Relaxed structures from a DFT study of Si on Hf's site in HfO2 (Pca21)

They can include metastable forms and reference structures, such as a clean host or a free molecule. Learned potentials proposed many of the starting structures, and made any amorphous part.

A periodic cell (Hf63O128Si, charge +2), relaxed in r2SCAN:
192
Lattice="0 10.0601 10.1175 0 10.0601 -10.1175 -10.4923 10.0601 0" pbc="T T T"
O -0.927 10.226 -9.071
O -3.856 14.941 -8.809
O -6.454 15.28 -8.838
O -1.839 12.876 -8.393
O -7.143 17.939 -8.307
Hf -0.138 8.843 -7.555
Hf -2.795 11.29 -7.551
Hf -5.435 13.93 -7.553
Hf -8.03 16.25 -7.578
O -1.408 10.231 -6.407
O -4.04 14.91 -6.303
O -6.667 15.269 -6.306
O -9.257 19.933 -6.313
O -0.701 7.889 -5.778
O -3.344 12.245 -5.793
O -5.956 12.91 -5.774
O -0.721 12.872 -5.831
O -8.577 17.268 -5.785
O -3.326 17.268 -5.768
O -5.949 17.935 -5.77
O -8.58 22.319 -5.784
Hf -2.454 8.893 -5.069
Hf -7.695 13.896 -5.052
Hf -10.31 16.274 -5.065
Hf -10.309 21.281 -5.059
Hf -5.086 11.227 -5.042
Hf -2.447 13.921 -5.046
Hf -5.072 16.266 -5.029
Hf -7.687 18.938 -5.039
O -1.175 5.227 -3.776
O -3.836 9.864 -3.793
O -1.212 10.233 -3.832
O -6.465 10.252 -3.777
O -9.075 14.902 -3.795
O -3.826 14.894 -3.781
O -1.202 15.245 -3.797
O -6.454 15.256 -3.781
O -9.076 19.923 -3.788
O -3.821 19.918 -3.79
O -6.446 20.309 -3.777
O -9.071 24.956 -3.789
O -1.918 7.863 -3.27
O -1.914 12.889 -3.266
O -9.772 17.259 -3.252
O -1.883 17.909 -3.292
O -9.787 22.283 -3.263
O -4.546 12.231 -3.249
O -7.168 12.891 -3.248
O -4.538 17.258 -3.233
O -7.158 17.942 -3.243
O -7.157 22.972 -3.244
Hf -0.09 3.879 -2.621
Hf -2.773 6.189 -2.49
Hf -5.415 8.875 -2.529
Hf -0.18 8.877 -2.539
Hf -8.052 11.211 -2.543
Hf -2.806 11.23 -2.52
Hf -5.423 13.908 -2.519
Hf -0.172 13.893 -2.519
Hf -8.035 16.284 -2.517
Hf -2.783 16.263 -2.531
Hf -5.413 18.955 -2.509
Hf -8.04 21.286 -2.519
O -1.6 20.117 -1.409
O -4.07 9.871 -1.255
O -1.433 10.212 -1.28
O -9.275 14.89 -1.258
O -6.634 15.307 -1.256
O -1.426 15.251 -1.264
O -9.307 19.914 -1.252
O -9.288 24.957 -1.264
O -1.394 4.925 -1.235
O -6.737 10.234 -1.246
O -4.051 14.884 -1.246
O -4.112 19.972 -1.246
O -6.696 20.304 -1.247
O -0.736 7.796 -0.774
O -3.304 7.165 -0.698
O -5.936 7.896 -0.717
O -3.368 12.247 -0.73
O -10.263 12.367 -0.662
O -8.747 12.352 -0.715
O -6.097 12.858 -0.736
O -0.723 12.891 -0.725
O -8.567 17.244 -0.7
O -3.327 17.274 -0.746
O -5.955 17.948 -0.709
O -0.716 17.885 -0.723
O -8.575 22.296 -0.723
O -3.196 22.314 -0.731
O -5.92 22.975 -0.719
O -8.582 27.352 -0.747
Hf -5.096 6.221 0.018
Hf -7.665 8.843 0.026
Hf -2.451 8.877 0.008
Hf -5.076 11.233 0.023
Hf -2.455 13.911 0.013
Hf -10.312 16.251 0.029
Hf -5.041 16.29 0
Hf -7.688 18.937 0.019
Hf -2.439 18.937 -0.01
Hf -10.311 21.291 0.009
Hf -5.057 21.301 0.021
Hf -7.691 23.969 0.005
Hf -10.319 26.299 -0.002
Hf -2.594 3.906 0.105
Hf -7.642 14.05 0.053
Si -10.038 10.963 0.419
O -1.189 10.231 1.246
O -1.213 5.203 1.274
O -8.965 9.923 1.306
O -3.804 9.883 1.265
O -6.407 10.245 1.295
O -9.083 14.885 1.294
O -3.817 14.923 1.283
O -6.443 15.303 1.27
O -1.197 15.288 1.274
O -9.049 19.936 1.283
O -3.721 20 1.275
O -6.392 20.299 1.274
O -9.064 24.954 1.268
O -4.523 7.221 1.812
O -1.895 7.886 1.799
O -9.749 12.112 1.756
O -4.528 12.254 1.799
O -7.152 12.945 1.806
O -1.904 12.915 1.811
O -9.773 17.263 1.796
O -4.5 17.299 1.791
O -7.151 17.951 1.843
O -1.883 17.988 1.835
O -9.775 22.289 1.814
O -4.489 22.366 1.782
O -7.141 22.963 1.805
O -9.749 27.334 1.788
Hf -0.152 3.825 2.53
Hf -0.156 8.892 2.535
Hf -2.78 11.236 2.536
Hf -0.163 13.911 2.535
Hf -2.773 16.282 2.542
Hf -8.025 21.294 2.544
Hf -2.779 6.24 2.577
Hf -5.388 8.883 2.557
Hf -7.941 11.276 2.614
Hf -5.39 13.929 2.556
Hf -8.044 16.283 2.573
Hf -5.4 18.941 2.557
O -1.407 5.181 3.786
O -4.019 9.882 3.797
O -6.631 10.236 3.829
O -1.395 10.247 3.772
O -9.289 14.901 3.805
O -4.023 14.91 3.816
O -6.647 15.28 3.8
O -1.409 15.278 3.81
O -9.27 19.914 3.833
O -4.039 19.95 3.801
O -6.656 20.301 3.808
O -9.28 24.964 3.797
O -0.707 7.862 4.3
O -3.316 12.241 4.346
O -5.958 12.894 4.318
O -0.694 12.919 4.345
O -3.331 17.276 4.334
O -8.563 22.287 4.32
O -8.57 17.258 4.355
O -5.943 17.947 4.359
Hf -2.42 8.889 5.069
Hf -5.056 11.23 5.081
Hf -7.686 13.933 5.078
Hf -2.435 13.909 5.082
Hf -10.326 16.269 5.088
Hf -5.055 16.266 5.086
Hf -7.69 18.937 5.081
Hf -10.317 21.293 5.054
O -1.176 10.237 6.287
O -6.437 15.269 6.326
O -3.794 14.905 6.354
O -9.062 19.901 6.417
O -9.726 22.312 6.802
O -4.524 12.252 6.859
O -1.828 12.895 6.895
O -4.51 17.25 6.899
O -9.786 17.263 6.876
O -7.134 17.929 6.867
Hf -2.782 11.223 7.575
Hf -5.418 13.913 7.599
Hf -8.054 16.265 7.587
Hf -0.196 8.905 7.663
O -4.069 14.913 8.889
O -6.675 15.282 8.864
O -9.431 20.073 9.089

A periodic cell (Hf63O128Si, charge +2), relaxed in r2SCAN:
192
Lattice="0 10.0601 10.1175 0 10.0601 -10.1175 -10.4923 10.0601 0" pbc="T T T"
O -0.977 10.39 -9.077
O -3.832 14.892 -8.859
O -6.456 15.258 -8.848
O -8.952 19.767 -8.707
O -1.881 12.937 -8.342
O -7.085 17.869 -8.293
Hf -0.095 8.939 -7.64
Hf -2.797 11.299 -7.577
Hf -5.434 13.917 -7.572
Hf -8.052 16.236 -7.566
O -1.399 10.259 -6.432
O -4.049 14.91 -6.32
O -6.672 15.272 -6.305
O -9.277 19.937 -6.275
O -0.697 7.905 -5.8
O -3.346 12.246 -5.791
O -5.973 12.911 -5.776
O -0.73 12.918 -5.8
O -8.577 17.258 -5.77
O -3.345 17.272 -5.773
O -5.951 17.945 -5.753
O -8.568 22.285 -5.756
Hf -2.435 8.904 -5.095
Hf -5.081 11.232 -5.066
Hf -7.725 13.91 -5.054
Hf -10.335 16.29 -5.058
Hf -10.313 21.31 -5.054
Hf -2.471 13.919 -5.034
Hf -5.086 16.259 -5.039
Hf -7.709 18.937 -5.03
O -1.214 5.218 -3.803
O -3.848 9.868 -3.804
O -6.48 10.25 -3.796
O -1.228 10.253 -3.835
O -9.093 14.903 -3.778
O -3.853 14.895 -3.785
O -6.467 15.248 -3.773
O -1.23 15.274 -3.786
O -9.092 19.927 -3.77
O -3.836 19.946 -3.797
O -6.464 20.301 -3.784
O -9.089 24.972 -3.776
O -1.923 7.879 -3.281
O -4.574 12.235 -3.261
O -7.201 12.889 -3.256
O -1.94 12.911 -3.25
O -9.796 17.252 -3.223
O -4.546 17.265 -3.24
O -7.178 17.919 -3.237
O -1.913 17.958 -3.234
O -9.806 22.3 -3.246
O -7.181 22.977 -3.243
Hf -0.187 3.837 -2.572
Hf -8.021 11.158 -2.647
Hf -2.792 6.204 -2.526
Hf -5.442 8.852 -2.515
Hf -0.197 8.888 -2.538
Hf -2.833 11.229 -2.533
Hf -5.467 13.898 -2.513
Hf -0.19 13.913 -2.508
Hf -8.051 16.248 -2.516
Hf -2.815 16.259 -2.533
Hf -5.437 18.946 -2.519
Hf -8.061 21.294 -2.515
O -1.403 5.118 -1.265
O -4.111 9.893 -1.264
O -6.837 10.187 -1.261
O -1.464 10.232 -1.278
O -4.083 14.891 -1.258
O -1.445 15.285 -1.259
O -4.082 19.937 -1.265
O -6.699 20.299 -1.255
O -9.309 24.998 -1.251
O -9.553 10.392 -1.218
O -9.272 14.742 -1.21
O -6.667 15.265 -1.234
O -9.318 19.918 -1.247
O -0.78 2.605 -0.846
O -6.235 12.783 -0.763
O -8.632 27.433 -0.783
O -3.324 7.194 -0.725
O -5.942 7.868 -0.715
O -0.726 7.853 -0.735
O -3.422 12.278 -0.747
O -0.747 12.909 -0.72
O -8.585 17.207 -0.702
O -3.339 17.262 -0.729
O -5.974 17.941 -0.719
O -0.706 17.987 -0.724
O -8.607 22.303 -0.725
O -3.377 22.316 -0.749
O -5.979 22.974 -0.73
Si -0.26 1.108 -0.299
Hf -2.487 3.842 0.005
Hf -5.08 6.185 0.005
Hf -2.463 8.876 0.013
Hf -5.093 11.236 0.02
Hf -2.477 13.927 0.01
Hf -10.328 16.256 0.001
Hf -5.076 16.277 -0.001
Hf -7.715 18.933 0.012
Hf -2.484 18.929 -0.002
Hf -10.333 21.297 0.01
Hf -5.094 21.301 0.002
Hf -7.71 23.97 0.007
Hf -10.338 26.342 0.01
Hf -7.67 8.83 0.12
Hf -7.685 14.002 0.138
O -9.379 12.13 0.599
O -1.238 5.255 1.26
O -3.82 9.885 1.262
O -6.404 10.219 1.286
O -1.206 10.247 1.261
O -9.12 14.912 1.332
O -3.842 14.934 1.273
O -6.485 15.267 1.264
O -1.225 15.306 1.26
O -9.074 19.937 1.276
O -3.756 19.995 1.259
O -6.436 20.288 1.264
O -9.09 24.962 1.261
O -4.518 7.199 1.799
O -1.924 7.901 1.819
O -4.542 12.256 1.776
O -7.143 12.911 1.838
O -1.926 12.928 1.797
O -9.802 17.274 1.8
O -4.521 17.305 1.776
O -7.167 17.941 1.822
O -1.891 18.031 1.789
O -9.795 22.297 1.813
O -4.54 22.319 1.802
O -7.171 22.966 1.807
O -9.778 27.304 1.81
O -9.719 12.253 2.03
Hf -2.816 6.222 2.533
Hf -0.18 8.894 2.538
Hf -7.983 11.164 2.542
Hf -2.794 11.244 2.529
Hf -0.183 13.928 2.521
Hf -2.784 16.311 2.527
Hf -5.411 18.958 2.539
Hf -8.05 21.297 2.537
Hf -0.235 3.974 2.582
Hf -5.379 8.86 2.567
Hf -5.41 13.912 2.573
Hf -8.068 16.297 2.578
O -1.434 5.231 3.804
O -4.028 9.881 3.798
O -6.647 10.227 3.809
O -1.422 10.26 3.794
O -9.312 14.926 3.835
O -4.038 14.935 3.791
O -6.673 15.28 3.794
O -1.421 15.295 3.781
O -9.295 19.933 3.816
O -4.036 19.953 3.781
O -6.663 20.307 3.793
O -9.297 24.956 3.802
O -0.72 7.891 4.343
O -3.354 12.255 4.312
O -5.954 12.92 4.349
O -0.718 12.92 4.317
O -8.598 17.273 4.345
O -3.341 17.29 4.32
O -5.96 17.946 4.324
O -8.584 22.278 4.346
Hf -2.465 13.936 5.038
Hf -7.694 18.931 5.041
Hf -2.454 8.894 5.063
Hf -5.083 11.232 5.067
Hf -7.712 13.912 5.075
Hf -10.343 16.284 5.101
Hf -5.079 16.268 5.072
Hf -10.349 21.311 5.052
O -1.202 10.249 6.328
O -3.831 14.913 6.319
O -6.46 15.278 6.325
O -9.081 19.873 6.363
O -1.918 12.907 6.803
O -7.158 17.928 6.834
O -9.747 22.309 6.843
O -4.559 12.249 6.853
O -9.807 17.277 6.873
O -4.54 17.259 6.878
Hf -0.203 8.89 7.601
Hf -2.84 11.273 7.563
Hf -5.441 13.924 7.593
Hf -8.056 16.27 7.589
O -1.509 10.256 8.841
O -4.053 14.904 8.849
O -6.689 15.288 8.861

A periodic cell (Hf31O64Si, charge +2), relaxed in r2SCAN:
96
Lattice="10.4923 0 0 5.2462 -10.0601 0 5.2462 0 -10.1175" pbc="T T T"
Hf 18.51 -6.238 -10.067
Hf 10.637 -3.849 -10.06
Hf 15.931 -3.829 -10.1
Hf 13.265 -1.206 -10.105
Hf 15.965 -8.988 -10.02
Si 10.489 -8.738 -9.986
Hf 8.062 -1.22 -9.989
Hf 13.244 -5.967 -9.909
O 19.977 -9.745 -9.049
O 14.584 -9.899 -8.818
O 11.297 -7.843 -8.765
O 17.177 -5.215 -8.829
O 9.314 -4.882 -8.824
O 14.547 -4.779 -8.808
O 11.996 -0.123 -8.801
O 11.906 -5.111 -8.715
O 6.775 -0.292 -8.709
O 16.462 -7.841 -8.315
O 8.623 -7.213 -8.301
O 13.851 -7.161 -8.289
O 5.986 -2.856 -8.304
O 11.256 -2.766 -8.32
O 8.662 -2.243 -8.293
O 13.867 -2.074 -8.274
Hf 12.966 -8.891 -7.599
Hf 5.148 -1.134 -7.612
Hf 18.196 -8.816 -7.514
Hf 10.346 -6.189 -7.548
Hf 15.572 -6.189 -7.525
Hf 7.697 -3.858 -7.536
Hf 12.963 -3.729 -7.481
Hf 10.342 -1.171 -7.496
O 9.086 -9.866 -6.385
O 14.294 -9.852 -6.31
O 6.437 -5.191 -6.277
O 11.673 -5.148 -6.267
O 9.08 -4.855 -6.312
O 14.303 -4.83 -6.284
O 6.441 -0.132 -6.273
O 11.692 -0.15 -6.244
O 12.312 -7.785 -5.943
O 7.132 -7.855 -5.774
O 9.745 -7.224 -5.849
O 15.001 -7.204 -5.766
O 7.152 -2.832 -5.761
O 4.53 -2.159 -5.787
O 9.766 -2.154 -5.758
O 12.374 -2.79 -5.749
Hf 10.645 -8.856 -5.048
Hf 15.88 -8.858 -5.002
Hf 8.02 -6.185 -5.036
Hf 13.259 -6.189 -5.05
Hf 5.399 -3.821 -5.011
Hf 10.646 -3.805 -4.999
Hf 8.02 -1.15 -5.022
Hf 13.301 -1.14 -5.041
O 9.25 -9.852 -3.805
O 14.519 -9.856 -3.791
O 11.901 -5.196 -3.762
O 14.528 -4.853 -3.761
O 9.27 -4.832 -3.786
O 6.634 -0.172 -3.755
O 6.654 -5.213 -3.733
O 11.887 -0.233 -3.658
O 6.012 -7.835 -3.255
O 11.207 -7.828 -3.317
O 8.633 -7.228 -3.334
O 13.831 -7.229 -3.271
O 3.342 -2.211 -3.297
O 5.966 -2.854 -3.212
O 11.175 -2.848 -3.191
O 8.601 -2.184 -3.243
Hf 7.722 -8.883 -2.571
Hf 10.332 -6.145 -2.593
Hf 12.905 -8.876 -2.513
Hf 5.058 -6.219 -2.516
Hf 7.697 -3.848 -2.502
Hf 12.933 -3.839 -2.505
Hf 5.02 -1.193 -2.506
Hf 10.256 -1.114 -2.447
O 14.08 -10.041 -1.364
O 8.934 -10.027 -1.286
O 6.413 -5.306 -1.152
O 11.653 -5.219 -1.231
O 3.791 -4.952 -1.229
O 9.077 -4.875 -1.233
O 6.335 -0.228 -1.201
O 6.184 -9.581 -1.016
O 8.135 -7.708 -0.82
O 9.602 -7.387 -0.811
O 1.88 -2.767 -0.758
O 12.262 -7.833 -0.748
O 4.516 -7.464 -0.695
O 7.18 -2.916 -0.688
O 4.518 -2.254 -0.733
O 9.798 -2.158 -0.682

A periodic cell (Hf63O128Si, charge +2), relaxed in r2SCAN:
192
Lattice="0 10.0601 10.1175 0 10.0601 -10.1175 -10.4923 10.0601 0" pbc="T T T"
O -1.001 10.365 -9.086
O -3.786 14.878 -8.857
O -6.437 15.248 -8.854
O -8.956 19.797 -8.721
O -1.855 12.896 -8.303
O -7.086 17.872 -8.285
Hf -0.102 8.901 -7.635
Hf -2.803 11.267 -7.571
Hf -5.411 13.911 -7.58
Hf -8.04 16.227 -7.566
O -1.4 10.233 -6.423
O -4.025 14.9 -6.326
O -6.651 15.275 -6.318
O -9.284 19.96 -6.296
O -8.648 22.362 -5.938
O -0.683 7.893 -5.789
O -3.338 12.23 -5.791
O -5.948 12.915 -5.797
O -0.726 12.877 -5.832
O -8.568 17.262 -5.777
O -3.321 17.265 -5.786
O -5.941 17.954 -5.749
Hf -2.436 8.884 -5.086
Hf -5.079 11.232 -5.055
Hf -7.702 13.91 -5.061
Hf -2.446 13.902 -5.064
Hf -5.059 16.271 -5.069
Hf -10.323 21.288 -5.06
Hf -10.32 16.278 -5.045
Hf -7.706 18.943 -5.043
O -1.186 5.2 -3.781
O -3.837 9.861 -3.794
O -6.461 10.246 -3.782
O -1.221 10.242 -3.837
O -9.065 14.896 -3.754
O -3.839 14.891 -3.807
O -1.222 15.248 -3.795
O -6.451 15.289 -3.803
O -9.082 19.932 -3.786
O -3.829 19.918 -3.793
O -6.458 20.294 -3.793
O -9.081 24.959 -3.775
O -1.911 7.865 -3.274
O -4.532 12.244 -3.268
O -7.101 12.886 -3.329
O -1.912 12.891 -3.269
O -1.872 17.921 -3.278
O -9.782 22.301 -3.292
O -7.178 22.952 -3.283
O -9.778 17.254 -3.228
O -4.531 17.253 -3.25
O -7.178 17.926 -3.243
Hf -7.985 11.22 -2.576
Hf -5.404 13.958 -2.618
Hf -0.154 3.827 -2.529
Hf -2.777 6.176 -2.515
Hf -5.429 8.833 -2.512
Hf -0.183 8.885 -2.549
Hf -2.812 11.223 -2.542
Hf -0.174 13.903 -2.517
Hf -8.04 16.261 -2.506
Hf -2.786 16.263 -2.544
Hf -5.433 18.937 -2.524
Hf -8.047 21.288 -2.514
O -1.638 20.109 -1.408
O -4.034 9.825 -1.257
O -6.738 10.096 -1.282
O -1.433 10.232 -1.282
O -4.07 14.863 -1.269
O -6.646 15.224 -1.253
O -1.435 15.267 -1.266
O -9.311 19.91 -1.251
O -6.711 20.285 -1.257
O -1.405 5.096 -1.245
O -9.297 14.811 -1.17
O -4.142 19.935 -1.248
O -9.3 24.985 -1.25
O -9.526 10.533 -1.019
O -0.707 7.851 -0.755
O -7.584 12.386 -0.819
O -6.128 12.72 -0.803
O -3.322 17.252 -0.753
O -8.612 27.427 -0.776
O -0.653 2.598 -0.702
O -3.293 7.159 -0.712
O -5.912 7.837 -0.692
O -3.442 12.255 -0.739
O -0.749 12.89 -0.733
O -8.566 17.207 -0.687
O -5.976 17.916 -0.727
O -0.689 17.949 -0.697
O -8.608 22.306 -0.74
O -3.327 22.284 -0.732
O -5.976 22.96 -0.748
Hf -2.45 3.805 0.027
Hf -5.053 6.161 0.009
Hf -2.422 8.845 -0.004
Hf -2.463 13.914 0.007
Hf -10.334 16.277 0.034
Hf -5.045 16.275 -0.009
Hf -7.704 18.933 0.018
Hf -2.48 18.932 -0.012
Hf -10.322 21.29 0.01
Hf -5.091 21.297 0.006
Hf -7.697 23.967 0.001
Hf -10.327 26.324 0.01
Hf -7.65 8.822 0.113
Hf -4.995 11.091 0.064
Si -10.463 11.374 0.126
Hf -7.726 14.139 0.198
O -1.168 5.182 1.281
O -3.795 9.847 1.273
O -6.398 10.213 1.292
O -1.2 10.236 1.256
O -3.82 14.918 1.268
O -6.425 15.316 1.29
O -1.21 15.288 1.261
O -9.063 19.943 1.284
O -3.762 19.976 1.267
O -6.427 20.291 1.269
O -9.072 24.949 1.269
O -9.67 12.245 1.363
O -9.087 14.979 1.38
O -4.504 7.177 1.822
O -1.882 7.861 1.786
O -4.526 12.228 1.781
O -7.135 12.942 1.825
O -1.911 12.916 1.799
O -9.775 17.306 1.81
O -4.497 17.304 1.769
O -7.152 17.96 1.834
O -1.874 18.012 1.811
O -9.785 22.294 1.813
O -4.519 22.318 1.797
O -7.154 22.958 1.798
O -9.76 27.296 1.81
Hf -2.771 6.194 2.534
Hf -0.166 8.906 2.548
Hf -8.005 11.2 2.508
Hf -2.773 11.242 2.549
Hf -0.169 13.918 2.531
Hf -2.774 16.298 2.53
Hf -5.401 18.95 2.545
Hf -8.032 21.297 2.544
Hf -0.15 3.852 2.558
Hf -5.378 8.836 2.582
Hf -5.392 13.903 2.57
Hf -8.046 16.348 2.636
O -1.403 5.181 3.784
O -4.026 9.879 3.799
O -6.67 10.237 3.792
O -1.409 10.253 3.788
O -9.311 14.935 3.841
O -4.03 14.922 3.796
O -6.666 15.267 3.804
O -1.412 15.281 3.797
O -4.037 19.941 3.797
O -6.655 20.306 3.807
O -9.286 24.956 3.811
O -9.28 19.93 3.852
O -0.715 7.876 4.316
O -3.336 12.25 4.326
O -5.964 12.9 4.337
O -0.704 12.906 4.33
O -3.334 17.278 4.321
O -5.966 17.934 4.33
O -8.566 22.287 4.337
O -8.589 17.285 4.388
Hf -2.433 8.892 5.065
Hf -5.077 11.227 5.073
Hf -7.715 13.915 5.058
Hf -2.441 13.92 5.066
Hf -10.344 16.285 5.114
Hf -5.07 16.259 5.078
Hf -7.688 18.955 5.091
Hf -10.317 21.312 5.08
O -1.185 10.249 6.297
O -3.815 14.894 6.321
O -6.455 15.261 6.318
O -9.074 19.874 6.459
O -4.553 12.239 6.848
O -7.13 17.909 6.841
O -9.7 22.328 6.848
O -1.879 12.896 6.862
O -4.521 17.231 6.883
O -9.806 17.265 6.898
Hf -2.817 11.23 7.58
Hf -5.433 13.911 7.586
Hf -8.059 16.266 7.587
Hf -0.221 8.925 7.657
O -4.043 14.875 8.848
O -6.682 15.275 8.855

A periodic cell (Hf63O128Si, charge +4), relaxed in r2SCAN:
192
Lattice="0 10.0601 10.1175 0 10.0601 -10.1175 -10.4923 10.0601 0" pbc="T T T"
O -1.044 10.227 -9.071
O -3.806 14.872 -8.87
O -6.445 15.283 -8.867
O -9.004 19.976 -8.768
O -1.732 12.858 -8.324
O -7.163 17.968 -8.318
Hf -0.183 8.865 -7.568
Hf -2.799 11.265 -7.579
Hf -5.416 13.923 -7.598
Hf -8.038 16.255 -7.587
O -1.407 10.242 -6.405
O -4.033 14.914 -6.336
O -6.659 15.281 -6.344
O -9.259 19.968 -6.337
O -8.662 22.39 -5.951
O -0.698 7.887 -5.788
O -3.333 12.241 -5.816
O -5.942 12.918 -5.829
O -0.734 12.914 -5.801
O -8.585 17.263 -5.791
O -3.333 17.283 -5.8
O -5.958 17.936 -5.791
Hf -2.456 8.876 -5.071
Hf -5.076 11.246 -5.081
Hf -7.695 13.912 -5.093
Hf -5.066 16.275 -5.078
Hf -10.321 21.29 -5.069
Hf -2.47 13.896 -5.03
Hf -10.321 16.254 -5.044
Hf -7.705 18.918 -5.037
O -1.174 5.192 -3.766
O -3.836 9.862 -3.802
O -6.44 10.237 -3.815
O -1.219 10.244 -3.841
O -9.065 14.88 -3.775
O -3.843 14.9 -3.806
O -6.455 15.287 -3.823
O -1.211 15.26 -3.795
O -9.081 19.938 -3.81
O -3.821 19.924 -3.81
O -6.445 20.29 -3.798
O -9.061 24.967 -3.775
O -7.082 12.874 -3.372
O -1.906 7.862 -3.273
O -4.516 12.248 -3.291
O -1.914 12.899 -3.26
O -4.528 17.256 -3.258
O -1.887 17.942 -3.261
O -9.766 22.306 -3.308
O -7.147 22.946 -3.301
O -9.766 17.256 -3.242
O -7.164 17.93 -3.25
Hf -5.392 8.838 -2.556
Hf -0.175 8.888 -2.557
Hf -7.946 11.197 -2.642
Hf -5.401 13.96 -2.635
Hf -0.116 3.804 -2.536
Hf -2.757 6.162 -2.512
Hf -2.802 11.222 -2.541
Hf -0.163 13.904 -2.519
Hf -8.039 16.262 -2.526
Hf -2.782 16.264 -2.54
Hf -5.414 18.938 -2.53
Hf -8.03 21.283 -2.528
O -4.013 9.813 -1.269
O -6.674 10.135 -1.311
O -1.414 10.23 -1.29
O -4.065 14.855 -1.278
O -6.629 15.246 -1.281
O -1.425 15.269 -1.267
O -9.282 19.903 -1.272
O -4.036 19.921 -1.275
O -6.659 20.298 -1.269
O -9.288 24.986 -1.258
O -1.379 5.037 -1.228
O -9.275 14.846 -1.209
O -7.626 12.402 -0.874
O -0.707 7.837 -0.765
O -6.167 12.731 -0.813
O -0.713 17.955 -0.75
O -8.59 22.305 -0.759
O -8.601 27.409 -0.791
O -0.455 2.536 -0.657
O -3.287 7.149 -0.706
O -5.925 7.846 -0.716
O -3.444 12.252 -0.746
O -0.743 12.889 -0.742
O -8.554 17.196 -0.673
O -3.32 17.234 -0.742
O -5.954 17.934 -0.729
O -3.272 22.283 -0.74
O -5.946 22.961 -0.742
Si -0.212 0.944 -0.261
Hf -5.05 6.151 -0.022
Hf -7.606 8.818 -0.002
Hf -2.418 8.855 -0.013
Hf -4.997 11.096 0.037
Hf -2.458 13.911 -0.004
Hf -10.337 16.273 0.019
Hf -5.045 16.274 -0.019
Hf -7.687 18.939 0.004
Hf -2.474 18.907 -0.001
Hf -10.31 21.286 -0.007
Hf -5.06 21.289 -0.01
Hf -7.697 23.967 0
Hf -10.33 26.331 -0.012
Hf -2.445 3.805 0.055
Hf -7.727 14.166 0.131
O -9.391 11.336 1.027
O -1.195 10.245 1.247
O -6.414 20.299 1.25
O -1.246 5.256 1.292
O -3.803 9.854 1.255
O -6.407 10.232 1.277
O -3.841 14.902 1.258
O -6.463 15.331 1.27
O -1.208 15.295 1.259
O -9.062 19.935 1.261
O -3.767 19.964 1.26
O -9.073 24.988 1.258
O -9.166 14.852 1.363
O -4.541 7.183 1.794
O -1.903 7.898 1.802
O -4.553 12.23 1.776
O -1.918 12.923 1.797
O -7.205 12.971 1.796
O -9.788 17.258 1.811
O -4.512 17.284 1.769
O -7.164 17.967 1.837
O -1.911 17.977 1.811
O -9.772 22.306 1.785
O -4.472 22.338 1.763
O -7.143 22.969 1.784
O -9.745 27.39 1.752
Hf -2.822 6.239 2.515
Hf -0.162 8.905 2.532
Hf -2.774 11.245 2.536
Hf -5.405 13.916 2.546
Hf -0.166 13.914 2.522
Hf -2.794 16.261 2.529
Hf -5.395 18.947 2.53
Hf -8.029 21.296 2.521
Hf -5.38 8.849 2.558
Hf -7.854 11.253 2.626
Hf -8.052 16.333 2.609
Hf -0.267 4.03 2.663
O -1.431 5.232 3.803
O -4.022 9.88 3.781
O -6.62 10.217 3.819
O -1.401 10.257 3.783
O -4.041 14.901 3.789
O -6.667 15.262 3.794
O -1.415 15.276 3.802
O -9.272 19.934 3.805
O -4.029 19.949 3.783
O -6.645 20.31 3.78
O -9.287 24.972 3.788
O -9.312 14.966 3.856
O -0.701 7.892 4.332
O -3.329 12.244 4.33
O -6.001 12.851 4.274
O -0.691 12.907 4.33
O -3.33 17.265 4.319
O -5.939 17.936 4.325
O -8.567 22.286 4.319
O -8.573 17.285 4.363
Hf -7.667 18.949 5.045
Hf -2.432 8.893 5.05
Hf -5.052 11.223 5.07
Hf -7.701 13.935 5.067
Hf -2.426 13.911 5.068
Hf -10.327 16.311 5.128
Hf -5.057 16.259 5.07
Hf -10.306 21.296 5.057
O -1.183 10.24 6.319
O -3.799 14.886 6.32
O -6.437 15.255 6.312
O -9.053 19.871 6.363
O -7.117 17.917 6.836
O -4.516 12.236 6.851
O -1.848 12.883 6.873
O -4.501 17.219 6.881
O -9.771 17.265 6.882
O -9.681 22.289 6.858
Hf -2.808 11.236 7.55
Hf -0.16 8.881 7.584
Hf -5.411 13.906 7.585
Hf -8.02 16.256 7.583
O -1.45 10.252 8.833
O -4.022 14.866 8.845
O -6.659 15.267 8.844
O -9.482 20.255 8.943
